Relaxed structures: Rb2Li2CaZnSe4

Shear strain was applied to Rb2Li2CaZnSe4 between [010] and [001]. The strain is the decrease of the right angle between them, in hundredths of a radian. Indices refer to the conventional cell of the ordered crystal (C222). On the tetragonal axes of the simpler crystal in which Ca and Zn aren't told apart, [001] is of the type <110> and [010] is of the type <001>. Only the atoms relaxed in the strained cells.

Rb2Li2CaZnSe4 (C222), relaxed in PBEsol+D3(BJ) (GPAW):
{"group": "C222", "cell": {"a": 6.046, "b": 13.619, "c": 6.054}, "sites": [["Ca", "2d", 0, 0, 0.5], ["Li", "2a", 0, 0, 0], ["Li", "2c", 0, 0.5, 0.5], ["Rb", "4k", 0.25, 0.25, 0.7582], ["Se", "8l", 0.2308, 0.3918, 0.2318], ["Zn", "2b", 0, 0.5, 0]]}

Rb2Li2CaZnSe4 (C222), +1.12% shear strain between [010] and [001], relaxed in r2SCAN (our DFT code):
{"group": "C2", "cell": {"a": 14.265, "b": 6.218, "c": 6.248, "beta": 90.64}, "sites": [["Ca", "2b", 0, 0, 0.5], ["Li", "2a", 0, 0.0003, 0], ["Li", "2b", 0, 0.5, 0.5], ["Rb", "4c", 0.2495, 0.7491, 0.767], ["Se", "4c", 0.1011, 0.2695, 0.7708], ["Se", "4c", 0.1014, 0.731, 0.2337], ["Zn", "2a", 0, 0.5003, 0]]}

Rb2Li2CaZnSe4 (C222), +1.12% shear strain between [010] and [001], relaxed in PBEsol (our DFT code):
{"group": "C2", "cell": {"a": 14.04, "b": 6.157, "c": 6.189, "beta": 90.64}, "sites": [["Ca", "2a", 0, 0.5, 0], ["Li", "2a", 0, 0.0001, 0], ["Li", "2b", 0, 0.5003, 0.5], ["Rb", "4c", 0.2495, 0.2491, 0.2674], ["Se", "4c", 0.103, 0.7695, 0.2706], ["Se", "4c", 0.1034, 0.2311, 0.7338], ["Zn", "2b", 0, 0.0002, 0.5]]}

Rb2Li2CaZnSe4 (C222), +1.12% shear strain between [010] and [001], relaxed in PBEsol+D3(BJ) (GPAW):
{"group": "C2", "cell": {"a": 13.617, "b": 6.046, "c": 6.052, "beta": 90.64}, "sites": [["Ca", "2a", 0, 0.4996, 0], ["Li", "2a", 0, 0, 0], ["Li", "2b", 0, 0.5003, 0.5], ["Rb", "4c", 0.2497, 0.2495, 0.2581], ["Se", "4c", 0.108, 0.7694, 0.2703], ["Se", "4c", 0.1084, 0.2311, 0.7338], ["Zn", "2b", 0, 0.0001, 0.5]]}

Rb2Li2CaZnSe4 (C222), +2.25% shear strain between [010] and [001], relaxed in r2SCAN (our DFT code):
{"group": "C2", "cell": {"a": 14.265, "b": 6.218, "c": 6.248, "beta": 91.29}, "sites": [["Ca", "2b", 0, 0, 0.5], ["Li", "2a", 0, 0.0005, 0], ["Li", "2b", 0, 0.5001, 0.5], ["Rb", "4c", 0.2491, 0.7482, 0.7668], ["Se", "4c", 0.1009, 0.2699, 0.773], ["Se", "4c", 0.1016, 0.7313, 0.2359], ["Zn", "2a", 0, 0.5005, 0]]}

Rb2Li2CaZnSe4 (C222), +2.25% shear strain between [010] and [001], relaxed in PBEsol (our DFT code):
{"group": "C2", "cell": {"a": 14.041, "b": 6.157, "c": 6.189, "beta": 91.29}, "sites": [["Ca", "2a", 0, 0.4999, 0], ["Li", "2a", 0, 0.0001, 0], ["Li", "2b", 0, 0.5006, 0.5], ["Rb", "4c", 0.249, 0.2483, 0.2672], ["Se", "4c", 0.1029, 0.7698, 0.2728], ["Se", "4c", 0.1035, 0.2314, 0.7361], ["Zn", "2b", 0, 0.0005, 0.5]]}

Rb2Li2CaZnSe4 (C222), +2.25% shear strain between [010] and [001], relaxed in PBEsol+D3(BJ) (GPAW):
{"group": "C2", "cell": {"a": 13.617, "b": 6.046, "c": 6.053, "beta": 91.29}, "sites": [["Ca", "2a", 0, 0.4993, 0], ["Li", "2a", 0, 0.9999, 0], ["Li", "2b", 0, 0.5006, 0.5], ["Rb", "4c", 0.2493, 0.2491, 0.258], ["Se", "4c", 0.1078, 0.7697, 0.2723], ["Se", "4c", 0.1086, 0.2313, 0.7358], ["Zn", "2b", 0, 0.0001, 0.5]]}

Rb2Li2CaZnSe4 (C222), +3.38% shear strain between [010] and [001], relaxed in r2SCAN (our DFT code):
{"group": "C2", "cell": {"a": 14.267, "b": 6.218, "c": 6.248, "beta": 91.94}, "sites": [["Ca", "2b", 0, 0, 0.5], ["Li", "2a", 0, 0.0008, 0], ["Li", "2b", 0, 0.5001, 0.5], ["Rb", "4c", 0.2486, 0.7473, 0.7666], ["Se", "4c", 0.1008, 0.2702, 0.7752], ["Se", "4c", 0.1017, 0.7317, 0.2382], ["Zn", "2a", 0, 0.5008, 0]]}

Rb2Li2CaZnSe4 (C222), +3.38% shear strain between [010] and [001], relaxed in PBEsol (our DFT code):
{"group": "C2", "cell": {"a": 14.042, "b": 6.157, "c": 6.19, "beta": 91.94}, "sites": [["Ca", "2a", 0, 0.4999, 0], ["Li", "2a", 0, 0.0002, 0], ["Li", "2b", 0, 0.5009, 0.5], ["Rb", "4c", 0.2485, 0.2473, 0.2669], ["Se", "4c", 0.1027, 0.7702, 0.275], ["Se", "4c", 0.1037, 0.2317, 0.7383], ["Zn", "2b", 0, 0.0007, 0.5]]}

Rb2Li2CaZnSe4 (C222), +3.38% shear strain between [010] and [001], relaxed in PBEsol+D3(BJ) (GPAW):
{"group": "C2", "cell": {"a": 13.618, "b": 6.046, "c": 6.053, "beta": 91.94}, "sites": [["Ca", "2a", 0, 0.4989, 0], ["Li", "2a", 0, 0.9999, 0], ["Li", "2b", 0, 0.501, 0.5], ["Rb", "4c", 0.2491, 0.2486, 0.2577], ["Se", "4c", 0.1076, 0.7699, 0.2742], ["Se", "4c", 0.1087, 0.2315, 0.7378], ["Zn", "2b", 0, 0.0002, 0.5]]}
